Monoclinic Ta2Pd4Au3 from first principles

The starting structure is a calculated one from the Alexandria database (agm005667531).

Method
VASP relaxed the cell in PBEsol, with PBE PAW potentials (Pd, Ta_pv, Au), a 500 eV cutoff, Gaussian smearing of 0.1 eV. That geometry also served for the hybrid HSE06 (VASP). A copy was also relaxed with the machine-learned potential PET-OMat-S and r2SCAN (VASP).

Computing times, on virtual CPUs of a shared Intel Xeon server
Method | k-points | One run
PBEsol (VASP) | 9×9×4 | not given
MS-B86bl (VASP) | 9×9×4 | not given
r2SCAN (VASP) | 9×9×4 | not given
r2SCAN (GPAW) | 9×9×4 | 8.3 min on 8 CPUs
HSE06 (VASP) | 8×8×4 | not given
PET-OMat-S | n/a | under 1 s on 1 CPU
One run is the wall time to compute the 9-atom cell from scratch, at fixed geometry with those k-points, plus any analysis of its bands, orbitals and charges, which differs between methods. HSE06 (VASP) takes its exact exchange from every second k-point along each axis.

HSE06 tends to make a metal's bands too wide and its moments too large, so a GGA is often nearer to measurement. The density of states is a broadened average over interpolated bands, and can be 20% or more from the value at the Fermi level itself.

Structure
data_Ta2Pd4Au3
_symmetry_space_group_name_H-M 'C2/m'
_symmetry_Int_Tables_number 12
_cell_length_a 8.844
_cell_length_b 3.916
_cell_length_c 8.544
_cell_angle_alpha 90
_cell_angle_beta 107.72
_cell_angle_gamma 90
loop_
_atom_site_label
_atom_site_fract_x
_atom_site_fract_y
_atom_site_fract_z
Pd1 0.001 0 0.6773
Pd2 0.3319 0 0.1079
Ta1 0.6691 0 0.2231
Au1 0 0 0
Au2 0.3312 0 0.4407

Stability
At 0 K, PET-OMat-S finds no imaginary vibration in a supercell of 72 atoms.

Properties
Formation energy (eV/atom): PBEsol gives −0.370, PET-OMat-S gives −0.346, r2SCAN gives −0.337
Volume per atom (Å³): PBEsol gives 15.66, PET-OMat-S gives 16.32, r2SCAN gives 16.03
Bulk modulus (GPa): PET-OMat-S gives 188
Density of states at E_F (states/eV per atom): PBEsol gives 0.33, HSE06 gives 0.20, r2SCAN gives 0.30

It has no band gap in PBEsol, and the states at the Fermi level are mainly Ta d and Pd d. It has none in HSE06 either. The force field EAM has no result, as its cell changes shape by over a third as it relaxes.